Relaxed structures: CuAsO4

Films of CuAsO4 with (110) faces were cut to different thicknesses. Each has the bulk's composition, and bare surfaces. Indices refer to the conventional cell of the ordered crystal (I41md). The in-plane lattice was held at the bulk's, and all atoms relaxed.

CuAsO4 (I41md), relaxed in PBEsol (GPAW):
{"group": "I4_1md", "cell": {"a": 6.334, "c": 5.794}, "sites": [["As", "4a", 0, 0, 0.237], ["Cu", "4a", 0, 0, 0.7503], ["O", "8b", 0, 0.1883, 0.0008], ["O", "8b", 0, 0.1901, 0.4799]]}

CuAsO4 (I41md), relaxed in optB88-vdW (SIESTA):
{"group": "I4_1md", "cell": {"a": 6.463, "c": 5.887}, "sites": [["As", "4a", 0, 0, 0.2362], ["Cu", "4a", 0, 0, 0.7499], ["O", "8b", 0, 0.1875, 0.9982], ["O", "8b", 0, 0.1883, 0.4831]]}

The (110) surface of CuAsO4 (I41md), 4.5 Å film, relaxed in r2SCAN (VASP):
12
Lattice="5.3088 0.0106 0 -2.212 4.826 0 0 0 16.9546" pbc="T T F"
O 1.91 0.534 6.449
O 3.735 2.923 6.409
Cu 3.46 1.198 7.251
As -0.508 3.861 7.383
O 1.166 4.259 7.873
O -0.314 1.983 8.158
O -1.42 4.396 8.797
O 2.272 1.846 9.081
As 0.598 1.448 9.572
Cu 2.354 3.611 9.704
O 4.841 0.51 10.546
O 0.804 2.947 10.506

The (110) surface of CuAsO4 (I41md), 4.5 Å film, relaxed in PBEsol (GPAW):
12
Lattice="5.334 0.0248 0 -2.2097 4.8549 0 0 0 16.9546" pbc="T T F"
O 1.932 0.52 6.439
O 3.732 2.962 6.413
Cu 3.463 1.228 7.269
As -0.493 3.872 7.387
O 1.193 4.313 7.91
O -0.293 1.994 8.119
O -1.397 4.421 8.835
O 2.297 1.886 9.044
As 0.611 1.445 9.567
Cu 2.358 3.655 9.686
O 4.837 0.535 10.541
O 0.827 2.948 10.516

The (110) surface of CuAsO4 (I41md), 4.5 Å film, relaxed in optB88-vdW (SIESTA):
12
Lattice="5.4359 0.0146 0 -2.2616 4.9432 0 0 0 16.9546" pbc="T T F"
O 1.938 0.564 6.445
O 3.752 3.022 6.414
Cu 3.528 1.243 7.257
As -0.522 3.954 7.377
O 1.228 4.386 7.877
O -0.238 1.96 8.029
O -1.369 4.431 8.925
O 2.359 1.915 9.077
As 0.608 1.482 9.577
Cu 2.397 3.715 9.697
O 4.883 0.55 10.541
O 0.807 3.035 10.51

The (110) surface of CuAsO4 (I41md), 6.7 Å film, relaxed in r2SCAN (VASP):
18
Lattice="5.3088 0.0106 0 -2.212 4.826 0 0 0 19.2039" pbc="T T F"
O 2.033 0.397 6.437
O 3.797 2.897 6.449
Cu 3.53 1.177 7.283
As -0.403 3.772 7.428
O 1.231 4.277 7.998
O -0.237 1.958 8.201
O 2.304 1.929 8.809
O -1.41 4.42 8.791
As 0.827 1.292 9.602
Cu 2.301 3.593 9.602
O 4.604 0.569 10.413
O 0.788 2.9 10.395
O 1.878 0.605 11.003
O 3.369 2.908 11.205
As 3.594 1.212 11.776
Cu -0.408 3.699 11.921
O -0.49 2.012 12.767
O 1.042 4.66 12.755

The (110) surface of CuAsO4 (I41md), 6.7 Å film, relaxed in PBEsol (GPAW):
18
Lattice="5.334 0.0248 0 -2.2097 4.8549 0 0 0 19.2039" pbc="T T F"
O 2.063 0.389 6.42
O 3.819 2.923 6.431
Cu 3.546 1.2 7.287
As -0.385 3.786 7.422
O 1.265 4.313 8.011
O -0.226 1.969 8.175
O 2.326 1.948 8.8
O -1.403 4.44 8.798
As 0.834 1.303 9.602
Cu 2.323 3.627 9.602
O 4.62 0.584 10.405
O 0.796 2.928 10.404
O 1.883 0.619 11.029
O 3.388 2.954 11.193
As 3.6 1.234 11.782
Cu -0.394 3.722 11.917
O -0.51 2.037 12.784
O 1.057 4.692 12.773

The (110) surface of CuAsO4 (I41md), 6.7 Å film, relaxed in optB88-vdW (SIESTA):
18
Lattice="5.4359 0.0146 0 -2.2616 4.9432 0 0 0 19.2039" pbc="T T F"
O 2.08 0.431 6.395
O 3.852 2.974 6.399
Cu 3.62 1.211 7.254
As -0.402 3.86 7.38
O 1.308 4.381 7.957
O -0.187 1.952 8.082
O 2.393 1.978 8.813
O -1.41 4.468 8.839
As 0.849 1.327 9.602
Cu 2.36 3.686 9.602
O 4.648 0.59 10.365
O 0.795 3.001 10.391
O 1.852 0.647 11.121
O 3.431 3.022 11.247
As 3.674 1.25 11.824
Cu -0.415 3.795 11.95
O -0.479 2.069 12.809
O 1.089 4.743 12.805

The (110) surface of CuAsO4 (I41md), 9.0 Å film, relaxed in r2SCAN (VASP):
24
Lattice="5.3088 0.0106 0 -2.212 4.826 0 0 0 21.4533" pbc="T T F"
O 2.038 0.429 6.414
O 3.769 2.932 6.446
Cu 3.513 1.216 7.286
As -0.428 3.822 7.42
O 1.217 4.295 7.995
O -0.3 2.012 8.209
O 2.203 1.924 8.826
O -1.43 4.469 8.77
As 0.718 1.316 9.606
Cu 2.264 3.615 9.583
O 4.579 0.573 10.418
O 0.757 2.914 10.442
O 1.925 0.567 11.035
O 3.411 2.919 11.011
As 3.372 1.322 11.848
Cu -0.39 3.61 11.87
O -0.451 1.918 12.627
O 1.224 4.475 12.683
O 2.354 2.018 13.244
O -1.437 4.289 13.458
As 2.226 3.827 14.033
Cu 0.859 1.211 14.168
O 4.693 0.434 15.039
O 1.114 2.927 15.008

The (110) surface of CuAsO4 (I41md), 9.0 Å film, relaxed in PBEsol (GPAW):
24
Lattice="5.334 0.0248 0 -2.2097 4.8549 0 0 0 21.4533" pbc="T T F"
O 2.058 0.423 6.404
O 3.783 2.958 6.433
Cu 3.522 1.239 7.293
As -0.417 3.833 7.417
O 1.247 4.332 8
O -0.287 2.022 8.183
O 2.229 1.954 8.812
O -1.433 4.492 8.78
As 0.737 1.328 9.614
Cu 2.278 3.658 9.582
O 4.589 0.592 10.419
O 0.761 2.948 10.443
O 1.922 0.58 11.034
O 3.428 2.96 11.01
As 3.404 1.341 11.839
Cu -0.389 3.646 11.872
O -0.438 1.941 12.641
O 1.234 4.505 12.673
O 2.38 2.035 13.27
O -1.42 4.32 13.453
As 2.25 3.846 14.036
Cu 0.855 1.226 14.16
O 4.725 0.435 15.05
O 1.116 2.946 15.02

The (110) surface of CuAsO4 (I41md), 9.0 Å film, relaxed in optB88-vdW (SIESTA):
24
Lattice="5.4359 0.0146 0 -2.2616 4.9432 0 0 0 21.4533" pbc="T T F"
O 2.059 0.483 6.345
O 3.809 3.021 6.365
Cu 3.588 1.258 7.22
As -0.441 3.923 7.336
O 1.288 4.404 7.901
O -0.241 1.999 8.038
O 2.291 1.982 8.8
O -1.43 4.512 8.793
As 0.721 1.361 9.562
Cu 2.317 3.715 9.557
O 4.655 0.585 10.359
O 0.756 3.013 10.399
O 1.937 0.578 11.094
O 3.474 3.02 11.055
As 3.438 1.368 11.891
Cu -0.401 3.707 11.896
O -0.427 1.975 12.653
O 1.288 4.519 12.66
O 2.477 2.006 13.415
O -1.43 4.396 13.552
As 2.277 3.931 14.117
Cu 0.87 1.25 14.233
O 4.777 0.491 15.109
O 1.091 3.014 15.088
